Magnetic moments of Cs3NiFeO4 (Cmcm)

The starting structure is that of K3Ni2O4 (Cmcm), with the Ni on one of its sites replaced by Fe, and K replaced by Cs.

Method
VASP relaxed the atoms and the lattice in PBE+U, with PBE PAW potentials (O, Fe_pv, Ni_pv, Cs_sv), a 520 eV cutoff, Gaussian smearing of 0.05 eV, U = 5.3 eV on Fe d, U = 6.2 eV on Ni d and 4×4×2 k-points along the computed cell's own vectors. r2SCAN was run once at that geometry, with no U, from the same starting spins. The spins are collinear and spin–orbit coupling is left out, so no moment has an orbital part. An atom's moment is the part within a sphere round it, so the atoms' moments needn't add up to the cell's. In a test, such moments on V to Ni lay typically 0.2 to 0.4 μB from measured ordered moments. In a test, a search of spin orders like the one below ended with antiparallel spins for three in four known antiferromagnets, and with parallel ones for seven in eight ferromagnets.

Computing times, on virtual CPUs of a shared Intel Xeon server
Method | k-points | Work | Runs | Total CPU time
PBE+U (VASP) | 4×4×2 | 1 cell of 18 atoms, relaxed | 18 | 25 h
r2SCAN (VASP) | 4×4×2 | 1 cell of 18 atoms, fixed geometry | 1 | 94 min
A total includes any relaxation, mostly from another method's geometry, and further runs for band edges, spin states, other properties or references, whose cells and meshes can differ.

The PBE+U formation energy is against the pure elements, each relaxed by the same method but with no U on Fe or Ni. It includes the fitted corrections of Wang et al. (2021) that the Materials Project uses: −0.687 eV for each O, −2.256 eV for each Fe and −2.541 eV for each Ni. In a test on known compounds, such values lay typically 0.05 eV per atom from measured enthalpies, and over 0.18 in one case of ten. It doesn't show whether the crystal is stable against other compounds.

Structure
The crystal is orthorhombic (Cmcm). Its 18-atom cell in extended XYZ format, in Å:
18
Lattice="3.276 -5.2604 0 3.276 5.2604 0 0 0 11.3407" pbc="T T T"
O 2 -0.496 6.964
O 2 -0.496 10.047
O 4.552 -0.496 6.964
O 2 0.496 1.294
O 4.552 0.496 4.377
O 4.552 -0.496 10.047
O 2 0.496 4.377
O 4.552 0.496 1.294
Fe 3.276 0 5.67
Fe 3.276 0 0
Ni 3.276 -0.473 8.506
Ni 3.276 0.473 2.835
Cs 3.276 -3.293 2.835
Cs 3.276 3.293 8.506
Cs 3.276 -3.631 6.536
Cs 3.276 3.631 0.865
Cs 3.276 3.631 4.805
Cs 3.276 -3.631 10.475

Spin moments in μB, in the same order of atoms:
PBE+U: 0.04 0.04 0.04 −0.07 −0.07 0.04 −0.07 −0.07 3.03 3.03 1.73 −1.71 0.00 0.00 0.00 0.00 0.00 0.00
r2SCAN: 0.14 0.14 0.14 −0.06 −0.06 0.14 −0.06 −0.06 2.78 2.78 1.60 −1.55 0.00 0.00 0.00 0.00 0.00 0.00

Results
Property | Method and value
Net spin moment of the 18-atom cell | PBE+U gives 6.00 μB, r2SCAN gives 6.00 μB
Formation energy | PBE+U gives −1.416 eV/atom
Volume | PBE+U gives 21.71 Å³ per atom

In PBE+U the state given has antiparallel spins that don't cancel, and a gap at the computed k-points. Its spins started with sizes of 5 μB on Fe and 3 μB on Ni. The crystal was first relaxed from a start with parallel spins, and two other patterns of signs were then tried at that geometry. The lower lay 65 meV per atom of Fe or Ni below the first state, so it was relaxed in its turn and is the one given. The first had parallel spins, with a net moment of 10.00 μB for this cell. An order that wasn't tried may lie lower. The same was done from low starting moments on Ni, which ended 2 meV per atom higher, with no moment on Ni. The relaxation kept the symmetry of the atoms and their starting spins. Any distortions of under 0.02 Å were then averaged out.